CrCoCuIn (P4/mmm)

This crystal was built from CrCo2In (Fm-3m) by making a 2 + 2 superlattice of Co and Cu (001) planes.

Method
PBEsol: plane-wave DFT (VASP), gave the structure
PET-OMat-S: machine-learned potential, relaxed for itself

Computing times, on virtual CPUs of a shared AMD EPYC server
Method | k-points | One run
PBEsol (VASP) | 8×8×3 | not given
PET-OMat-S | n/a | under 1 s on 1 CPU
PBEsol+DMFT (w2dynamics) | 8×8×4 | 18 min on 16 CPUs
One run is the wall time to compute the 16-atom cell from scratch, at fixed geometry with those k-points, plus any analysis of its bands, orbitals and charges, which differs between methods. DMFT's k-points and times are for primitive cells, which can have fewer atoms, and one run covers its bands and all the iterations of its loop.

The anisotropy is the energy with the spins across an axis, as a mean over such directions, less that with them along it. Here that axis is the crystal's main axis of symmetry. It is the spin-orbit part alone, with no dipolar or shape energy, for a perfectly ordered crystal at 0 K, from the magnetic force theorem on a finer k-mesh than the one listed (in the first method, 15×15×5). In tests on 17 metals, PBEsol gave the measured sign for 16, but came within a factor of two for only 10. Bulk CrCoCuIn (2 + 2 superlattice) was computed with parallel spins. At its relaxed geometry under PBEsol, one antiparallel start ends within 15 meV per magnetic atom, so the true order is left open.

Properties
Property | PBEsol | PET-OMat-S
Formation energy (eV/atom) | 0.212 | 0.198
Spin moment per atom (μB) | 0.88 | n/a
Volume per atom (Å³) | 13.52 | 14.07
Magnetocrystalline anisotropy (positive for an easy axis), in meV/atom | 0.013 | n/a

It has no band gap in PBEsol, and the states at the Fermi level are mainly Cr d and Co d. Dynamical mean-field theory (PBEsol+DMFT in w2dynamics; U = 7.3 eV and J = 0.88 eV on Co d; U = 4.5 eV and J = 0.7 eV on Cr d) describes the paramagnet at 600 K. Such results depend on U and J. The paramagnet is a bad metal, in which d electrons of Cr scatter too strongly to form quasiparticles, so it has no mass enhancement. It has unscreened d moments of up to 4.0 μB.

Stability
At 0 K, PET-OMat-S finds a vibration that is very soft or unstable. In PBEsol it is unstable against its elements.

Structure
The crystal is tetragonal (P4/mmm). Its primitive cell in fractional coordinates:
a, b, c = 4.214, 4.214, 12.184 Å; α, β, γ = 90°, 90°, 90°
Cr 0 0 0.0163
Cr 0 0 0.4837
Cr 0.5 0.5 0.25
Cr 0.5 0.5 0.75
Cu 0 0.5 0.8826
Cu 0.5 0 0.6174
Cu 0.5 0 0.8826
Cu 0 0.5 0.6174
Co 0 0.5 0.371
Co 0.5 0 0.129
Co 0.5 0 0.371
Co 0 0.5 0.129
In 0.5 0.5 0.0075
In 0.5 0.5 0.4925
In 0 0 0.25
In 0 0 0.75